Crystal record: Ba2MgB2S6 (C2/m)

The starting structure is a calculated one from the Alexandria database (agm004577975).

Our DFT code relaxed the cell in r2SCAN, with our DFT code's soft PAW datasets, plane waves to 500 eV, Gaussian smearing of 0.02 eV. That geometry also served for the hybrid HSE06 (our DFT code). A copy was also relaxed with PBEsol (our DFT code) and the machine-learned potential PET-MAD-S 1.6.

Computing times, on virtual CPUs of a shared AMD EPYC server
Method | k-points | One run
r2SCAN (our DFT code) | 5×5×4 | 66 s on 1 CPU
PBEsol (our DFT code) | 5×5×4 | 34 s on 1 CPU
r2SCAN+D3(BJ) (VASP) | 5×5×4 | not given
TASK (VASP) | 5×5×4 | not given
HSE06 (our DFT code) | 3×3×2 | 40 s on 1 CPU
RS-DDH (our DFT code) | 3×3×2 | 50 s on 1 CPU
PET-MAD-S 1.6 | n/a | under 1 s on 1 CPU
One run is the wall time to compute the 11-atom cell from scratch, at fixed geometry with those k-points, plus any analysis of its bands, orbitals and charges, which differs between methods. One run of RS-DDH (our DFT code) leaves out the run for its permittivity.

The formation energy's elemental references include the S8 molecule.

Property | Method and value
Band gap (eV) | r2SCAN gives 2.16, HSE06 gives 2.73, PBEsol gives 1.63
Formation energy (eV/atom) | r2SCAN gives −1.490, PBEsol gives −1.297, PET-MAD-S 1.6 gives −1.519
Volume per atom (Å³) | r2SCAN gives 22.69, PBEsol gives 21.82, PET-MAD-S 1.6 gives 22.60
Mean static permittivity | r2SCAN gives 12.7, PBEsol gives 12.9
Bulk modulus (GPa) | PBEsol gives 45, PET-MAD-S 1.6 gives 44
Harmonic-mean electron mass (m_e) | r2SCAN gives 0.709, PBEsol gives 0.651
Harmonic-mean hole mass (m_e) | r2SCAN gives 0.76
Mean electronic permittivity | r2SCAN gives 4.68, PBEsol gives 5.38
Shear modulus (GPa) | PBEsol gives 17, PET-MAD-S 1.6 gives 20

In r2SCAN the valence edge is mainly S p.

At 0 K, r2SCAN finds no imaginary vibration at the zone centre.

Monoclinic, C2/m (No. 12), with a = 11.454 Å, b = 6.448 Å, c = 7.674 Å, β = 118.3°
B 4i (0.4461, 0, 0.234)
Mg 2a (0, 0, 0)
S 4i (0.2719, 0, 0.165), 8j (0.0382, 0.257, 0.277)
Ba 4i (0.2078, 0, 0.705)

Mg has 6 S at 2.57 to 2.75 Å; B has 3 S at 1.81 to 1.83 Å.